Computed properties of KRb3AuICl2 (Pm)

KRb3AuICl2 was modelled from Rb4AuICl2 (P2/m) by replacing 25% of the Rb by K in an ordered pattern.

r2SCAN: meta-GGA DFT (our DFT code), gave the structure
PBEsol: plane-wave DFT (our DFT code), relaxed for itself
MACE-MPA-0: machine-learned potential, relaxed for itself
LDA: plane-wave DFT (Quantum ESPRESSO), at the r2SCAN geometry

Computing times, on virtual CPUs of a shared AMD EPYC server
Method | k-points | One run
r2SCAN (our DFT code) | 3×6×3 | 90 s on 1 CPU
PBEsol (our DFT code) | 3×6×3 | 56 s on 1 CPU
LDA (Quantum ESPRESSO) | 3×6×3 | not given
HSE06 (VASP) | 2×3×2 | not given
MACE-MPA-0 | n/a | under 1 s on 1 CPU
One run is the wall time to compute the 8-atom cell from scratch, at fixed geometry with those k-points, plus any analysis of its bands, orbitals and charges, which differs between methods.

Spin-orbit coupling is left out of the properties listed below, though the crystal holds I. The formation energy's elemental references include the I2 molecule.

The crystal is monoclinic (Pm). Its primitive cell in POSCAR format:
KRb3AuICl2
1.0
8.3279 0 -0.0287
0 4.7902 0
-2.7918 0 7.9746
Cl K Rb I Au
2 1 3 1 1
Direct
0.0084 0.5 0.5085
0.4962 0 0.5035
0.2367 0 0.7234
0.764 0 0.2738
0.2504 0.5 0.2711
0.7505 0.5 0.7313
0.4898 0.5 0.9912
0.0041 0 0.9971

Band gap (eV): r2SCAN gives 3.57, PBEsol gives 3.22, LDA gives 3.07
Formation energy (eV/atom): r2SCAN gives −1.622, PBEsol gives −1.402, MACE-MPA-0 gives −1.492
Volume per atom (Å³): r2SCAN gives 39.72, PBEsol gives 38.35, MACE-MPA-0 gives 40.62
Mean static permittivity: r2SCAN gives 5.4, PBEsol gives 6.0
Bulk modulus (GPa): PBEsol gives 14, MACE-MPA-0 gives 14
Harmonic-mean electron mass (m_e): r2SCAN gives 0.732, PBEsol gives 0.717
Harmonic-mean hole mass (m_e): PBEsol gives 1.79

In r2SCAN the gap is indirect; the valence edge is mainly Au s; the conduction edge is mainly Rb s and Au p.

At 0 K, r2SCAN finds no imaginary vibration at the zone centre.